Relaxed structures: WRu2Pt

Biaxial strain was applied to WRu2Pt in the (001) plane. Positive strain is tensile. The atoms and the rest of the lattice relaxed, so that the only stress is the imposed one.

WRu2Pt (Amm2), relaxed in mBEEF (VASP):
{"group": "Amm2", "cell": {"a": 3.808, "b": 7.699, "c": 7.721}, "sites": [["Pt", "4d", 0, 0.2483, 0.7534], ["Ru", "2a", 0, 0, 0.5086], ["Ru", "2b", 0.5, 0, 0.2384], ["Ru", "4e", 0.5, 0.2437, 0.0007], ["W", "2a", 0, 0, 0.0155], ["W", "2b", 0.5, 0, 0.7292]]}

WRu2Pt (Amm2), relaxed in revTPSS (VASP):
{"group": "Amm2", "cell": {"a": 3.818, "b": 7.731, "c": 7.731}, "sites": [["Pt", "4d", 0, 0.2483, 0.7532], ["Ru", "2a", 0, 0, 0.5073], ["Ru", "2b", 0.5, 0, 0.2403], ["Ru", "4e", 0.5, 0.244, 0.0003], ["W", "2a", 0, 0, 0.0144], ["W", "2b", 0.5, 0, 0.7312]]}

WRu2Pt (Amm2), -1% biaxial strain in the (001) plane, relaxed in r2SCAN (VASP):
{"group": "Amm2", "cell": {"a": 3.804, "b": 7.708, "c": 7.885}, "sites": [["Pt", "4d", 0, 0.248, 0.7547], ["Ru", "2a", 0, 0, 0.5077], ["Ru", "2b", 0.5, 0, 0.2397], ["Ru", "4e", 0.5, 0.244, 0.9998], ["W", "2a", 0, 0, 0.0157], ["W", "2b", 0.5, 0, 0.7281]]}

WRu2Pt (Amm2), -1% biaxial strain in the (001) plane, relaxed in PBEsol (VASP):
{"group": "Amm2", "cell": {"a": 3.788, "b": 7.66, "c": 7.822}, "sites": [["Pt", "4d", 0, 0.2486, 0.7542], ["Ru", "2a", 0, 0, 0.5066], ["Ru", "2b", 0.5, 0, 0.2411], ["Ru", "4e", 0.5, 0.2454, 0.9993], ["W", "2a", 0, 0, 0.0144], ["W", "2b", 0.5, 0, 0.731]]}

WRu2Pt (Amm2), -1% biaxial strain in the (001) plane, relaxed in mBEEF (VASP):
{"group": "Amm2", "cell": {"a": 3.77, "b": 7.622, "c": 7.793}, "sites": [["Pt", "4d", 0, 0.2483, 0.7541], ["Ru", "2a", 0, 0, 0.5085], ["Ru", "2b", 0.5, 0, 0.2385], ["Ru", "4e", 0.5, 0.2444, 0], ["W", "2a", 0, 0, 0.0152], ["W", "2b", 0.5, 0, 0.7294]]}

WRu2Pt (Amm2), -1% biaxial strain in the (001) plane, relaxed in revTPSS (VASP):
{"group": "Amm2", "cell": {"a": 3.78, "b": 7.654, "c": 7.808}, "sites": [["Pt", "4d", 0, 0.2483, 0.7538], ["Ru", "2a", 0, 0, 0.5072], ["Ru", "2b", 0.5, 0, 0.2404], ["Ru", "4e", 0.5, 0.2446, 0.9997], ["W", "2a", 0, 0, 0.0142], ["W", "2b", 0.5, 0, 0.7311]]}

WRu2Pt (Amm2), -2% biaxial strain in the (001) plane, relaxed in r2SCAN (VASP):
{"group": "Amm2", "cell": {"a": 3.765, "b": 7.631, "c": 7.964}, "sites": [["Pt", "4d", 0, 0.248, 0.7556], ["Ru", "2a", 0, 0, 0.5076], ["Ru", "2b", 0.5, 0, 0.2396], ["Ru", "4e", 0.5, 0.2447, 0.999], ["W", "2a", 0, 0, 0.0154], ["W", "2b", 0.5, 0, 0.7282]]}

WRu2Pt (Amm2), -2% biaxial strain in the (001) plane, relaxed in PBEsol (VASP):
{"group": "Amm2", "cell": {"a": 3.75, "b": 7.582, "c": 7.9}, "sites": [["Pt", "4d", 0, 0.2486, 0.7551], ["Ru", "2a", 0, 0, 0.5066], ["Ru", "2b", 0.5, 0, 0.241], ["Ru", "4e", 0.5, 0.246, 0.9986], ["W", "2a", 0, 0, 0.0142], ["W", "2b", 0.5, 0, 0.7309]]}

WRu2Pt (Amm2), -2% biaxial strain in the (001) plane, relaxed in mBEEF (VASP):
{"group": "Amm2", "cell": {"a": 3.732, "b": 7.545, "c": 7.867}, "sites": [["Pt", "4d", 0, 0.2483, 0.755], ["Ru", "2a", 0, 0, 0.5084], ["Ru", "2b", 0.5, 0, 0.2384], ["Ru", "4e", 0.5, 0.245, 0.9994], ["W", "2a", 0, 0, 0.0149], ["W", "2b", 0.5, 0, 0.7296]]}

WRu2Pt (Amm2), -2% biaxial strain in the (001) plane, relaxed in revTPSS (VASP):
{"group": "Amm2", "cell": {"a": 3.742, "b": 7.577, "c": 7.886}, "sites": [["Pt", "4d", 0, 0.2483, 0.7546], ["Ru", "2a", 0, 0, 0.5072], ["Ru", "2b", 0.5, 0, 0.2404], ["Ru", "4e", 0.5, 0.2451, 0.9991], ["W", "2a", 0, 0, 0.0139], ["W", "2b", 0.5, 0, 0.731]]}

WRu2Pt (Amm2), -3% biaxial strain in the (001) plane, relaxed in r2SCAN (VASP):
{"group": "Amm2", "cell": {"a": 3.727, "b": 7.553, "c": 8.045}, "sites": [["Pt", "4d", 0, 0.2481, 0.7567], ["Ru", "2a", 0, 0, 0.5077], ["Ru", "2b", 0.5, 0, 0.2392], ["Ru", "4e", 0.5, 0.2455, 0.9982], ["W", "2a", 0, 0, 0.0151], ["W", "2b", 0.5, 0, 0.7283]]}

WRu2Pt (Amm2), -3% biaxial strain in the (001) plane, relaxed in PBEsol (VASP):
{"group": "Amm2", "cell": {"a": 3.711, "b": 7.505, "c": 7.981}, "sites": [["Pt", "4d", 0, 0.2487, 0.7561], ["Ru", "2a", 0, 0, 0.5067], ["Ru", "2b", 0.5, 0, 0.2407], ["Ru", "4e", 0.5, 0.2466, 0.9978], ["W", "2a", 0, 0, 0.0141], ["W", "2b", 0.5, 0, 0.7308]]}

WRu2Pt (Amm2), -3% biaxial strain in the (001) plane, relaxed in mBEEF (VASP):
{"group": "Amm2", "cell": {"a": 3.694, "b": 7.468, "c": 7.942}, "sites": [["Pt", "4d", 0, 0.2484, 0.7561], ["Ru", "2a", 0, 0, 0.5083], ["Ru", "2b", 0.5, 0, 0.2381], ["Ru", "4e", 0.5, 0.2457, 0.9986], ["W", "2a", 0, 0, 0.0146], ["W", "2b", 0.5, 0, 0.7296]]}

WRu2Pt (Amm2), -3% biaxial strain in the (001) plane, relaxed in revTPSS (VASP):
{"group": "Amm2", "cell": {"a": 3.704, "b": 7.499, "c": 7.966}, "sites": [["Pt", "4d", 0, 0.2484, 0.7556], ["Ru", "2a", 0, 0, 0.5073], ["Ru", "2b", 0.5, 0, 0.2401], ["Ru", "4e", 0.5, 0.2457, 0.9984], ["W", "2a", 0, 0, 0.0137], ["W", "2b", 0.5, 0, 0.7309]]}

WRu2Pt (Amm2), -3% biaxial strain in the (001) plane, other dimensions held, relaxed in r2SCAN (VASP):
{"group": "Amm2", "cell": {"a": 3.727, "b": 7.553, "c": 7.806}, "sites": [["Pt", "4d", 0, 0.2486, 0.7547], ["Ru", "2a", 0, 0, 0.5058], ["Ru", "2b", 0.5, 0, 0.2424], ["Ru", "4e", 0.5, 0.2455, 0.9985], ["W", "2a", 0, 0, 0.014], ["W", "2b", 0.5, 0, 0.7315]]}

WRu2Pt (Amm2), -3% biaxial strain in the (001) plane, other dimensions held, relaxed in PBEsol (VASP):
{"group": "Amm2", "cell": {"a": 3.711, "b": 7.505, "c": 7.743}, "sites": [["Pt", "4d", 0, 0.2491, 0.7542], ["Ru", "2a", 0, 0, 0.5049], ["Ru", "2b", 0.5, 0, 0.2437], ["Ru", "4e", 0.5, 0.2466, 0.9982], ["W", "2a", 0, 0, 0.0127], ["W", "2b", 0.5, 0, 0.7339]]}

WRu2Pt (Amm2), -3% biaxial strain in the (001) plane, other dimensions held, relaxed in mBEEF (VASP):
{"group": "Amm2", "cell": {"a": 3.694, "b": 7.468, "c": 7.72}, "sites": [["Pt", "4d", 0, 0.2489, 0.7543], ["Ru", "2a", 0, 0, 0.5069], ["Ru", "2b", 0.5, 0, 0.2411], ["Ru", "4e", 0.5, 0.2459, 0.9987], ["W", "2a", 0, 0, 0.0133], ["W", "2b", 0.5, 0, 0.7327]]}

WRu2Pt (Amm2), -3% biaxial strain in the (001) plane, other dimensions held, relaxed in revTPSS (VASP):
{"group": "Amm2", "cell": {"a": 3.704, "b": 7.499, "c": 7.73}, "sites": [["Pt", "4d", 0, 0.2488, 0.754], ["Ru", "2a", 0, 0, 0.5055], ["Ru", "2b", 0.5, 0, 0.2429], ["Ru", "4e", 0.5, 0.2458, 0.9987], ["W", "2a", 0, 0, 0.0125], ["W", "2b", 0.5, 0, 0.7338]]}
